Relaxed structures: InGa2Al2P5

Films of InGa2Al2P5 with (11-20) faces were cut to different thicknesses. Each has the bulk's composition, and bare surfaces. Indices refer to the conventional cell of the ordered crystal (R3m). The in-plane lattice was held at the bulk's, and all atoms relaxed.

The (11-20) surface of InGa2Al2P5 (R3m), 3.9 Å film, relaxed in PBEsol (VASP):
20
Lattice="16.1848 0 0 -0.9462 6.7118 0 0 0 14.9567" pbc="T T F"
P 8.26 2.465 6.117
P 15.127 1.194 6.342
P 11.386 5.29 6.331
P 4.6 6.461 6.332
P 1.778 3.836 6.37
Ga 13.073 0.589 7.234
Al 6.282 1.803 7.169
In 9.138 4.553 7.191
Ga 2.545 5.857 7.217
Al -0.277 3.188 7.261
Ga 3.018 2.501 7.74
Ga 12.6 3.945 7.723
Al -0.75 6.544 7.695
In 9.611 1.197 7.766
Al 5.809 5.159 7.788
P 2.251 0.48 8.586
P 11.859 1.934 8.626
P 5.073 3.105 8.624
P 14.653 4.549 8.614
P 7.787 5.821 8.84

The (11-20) surface of InGa2Al2P5 (R3m), 5.9 Å film, relaxed in PBEsol (VASP):
30
Lattice="16.1848 0 0 -0.9462 6.7118 0 0 0 16.9134" pbc="T T F"
P 8.42 2.246 6.12
P 15.281 1.04 6.348
P 1.931 3.684 6.342
P 11.605 5.094 6.321
P 4.695 6.35 6.339
In 9.171 4.556 6.699
Ga 13.082 0.568 6.906
Al 6.252 1.831 6.866
Al -0.281 3.216 6.911
Ga 2.504 5.865 6.9
Al 16.057 0.194 8.457
P 2.244 0.469 8.457
In 9.3 1.524 8.457
P 11.859 1.881 8.457
Ga 2.706 2.819 8.457
P 5.082 3.14 8.457
Ga 12.319 4.243 8.457
P 14.697 4.536 8.457
Al 5.457 5.519 8.457
P 7.82 5.776 8.457
Ga 13.082 0.568 10.007
Al 6.252 1.831 10.048
Al -0.281 3.216 10.003
Ga 2.504 5.865 10.014
In 9.171 4.556 10.214
P 15.281 1.04 10.566
P 1.931 3.684 10.571
P 11.605 5.094 10.592
P 4.695 6.35 10.574
P 8.42 2.246 10.793

The (11-20) surface of InGa2Al2P5 (R3m), 7.8 Å film, relaxed in PBEsol (VASP):
40
Lattice="16.1848 0 0 -0.9462 6.7118 0 0 0 18.8701" pbc="T T F"
P 8.394 2.261 6.023
P 15.3 1.039 6.346
P 11.615 5.09 6.33
P 4.692 6.346 6.34
P 1.919 3.689 6.369
In 9.204 4.499 6.786
Al 6.297 1.794 6.948
Ga 13.141 0.527 7.013
Ga 2.54 5.832 7.019
Al -0.247 3.17 7.055
In 9.4 1.443 8.222
Al 16.126 0.12 8.356
Ga 2.77 2.757 8.368
Ga 12.362 4.171 8.377
Al 5.529 5.444 8.353
P 2.294 0.427 8.522
P 11.911 1.83 8.495
P 5.119 3.091 8.505
P 14.716 4.495 8.535
P 7.87 5.735 8.495
P 15.189 1.139 10.335
P 1.821 3.783 10.349
P 8.343 2.379 10.375
P 11.438 5.186 10.375
P 4.646 6.447 10.365
Ga 12.835 0.815 10.493
Al 6.002 2.089 10.518
Al 15.653 3.476 10.514
Ga 2.297 6.113 10.502
In 8.927 4.799 10.648
Al -0.72 6.526 11.815
Ga 3.013 2.476 11.851
Ga 12.668 3.883 11.857
Al 5.824 5.15 11.923
In 9.677 1.143 12.084
P 2.392 0.333 12.501
P 12.088 1.735 12.54
P 5.165 2.99 12.53
P 14.826 4.395 12.524
P 7.921 5.616 12.848
